Relaxed structures: CsPd2F5

Biaxial strain was applied to CsPd2F5 in the (001) plane. Positive strain is tensile. The atoms and the rest of the lattice relaxed, so that the only stress is the imposed one.

CsPd2F5 (Imma), relaxed in PBE (Quantum ESPRESSO):
{"group": "Imma", "cell": {"a": 6.376, "b": 8.097, "c": 11.381}, "sites": [["Cs", "4e", 0, 0.25, 0.9021], ["F", "4e", 0, 0.25, 0.5625], ["F", "16j", 0.2404, 0.0722, 0.3765], ["Pd", "4b", 0, 0, 0.5], ["Pd", "4c", 0.25, 0.25, 0.25]]}

CsPd2F5 (Imma), +0.75% biaxial strain in the (001) plane, relaxed in PBE (Quantum ESPRESSO):
{"group": "Imma", "cell": {"a": 6.424, "b": 8.158, "c": 11.297}, "sites": [["Cs", "4e", 0, 0.25, 0.9025], ["F", "4e", 0, 0.25, 0.5622], ["F", "16j", 0.2398, 0.0727, 0.377], ["Pd", "4b", 0, 0, 0.5], ["Pd", "4c", 0.25, 0.25, 0.25]]}

CsPd2F5 (Imma), +1.5% biaxial strain in the (001) plane, relaxed in PBE (Quantum ESPRESSO):
{"group": "Imma", "cell": {"a": 6.472, "b": 8.219, "c": 11.211}, "sites": [["Cs", "4e", 0, 0.25, 0.9024], ["F", "4e", 0, 0.25, 0.5622], ["F", "16j", 0.239, 0.0732, 0.3775], ["Pd", "4b", 0, 0, 0.5], ["Pd", "4c", 0.25, 0.25, 0.25]]}

CsPd2F5 (Imma), +2.25% biaxial strain in the (001) plane, relaxed in PBE (Quantum ESPRESSO):
{"group": "Imma", "cell": {"a": 6.52, "b": 8.28, "c": 11.128}, "sites": [["Cs", "4e", 0, 0.25, 0.9021], ["F", "4e", 0, 0.25, 0.5625], ["F", "16j", 0.2382, 0.0738, 0.378], ["Pd", "4b", 0, 0, 0.5], ["Pd", "4c", 0.25, 0.25, 0.25]]}

CsPd2F5 (Imma), +2.25% biaxial strain in the (001) plane, other dimensions held, relaxed in PBE (Quantum ESPRESSO):
{"group": "Imma", "cell": {"a": 6.52, "b": 8.28, "c": 11.381}, "sites": [["Cs", "4e", 0, 0.25, 0.9073], ["F", "4e", 0, 0.25, 0.5587], ["F", "16j", 0.2348, 0.0744, 0.3765], ["Pd", "4b", 0, 0, 0.5], ["Pd", "4c", 0.25, 0.25, 0.25]]}
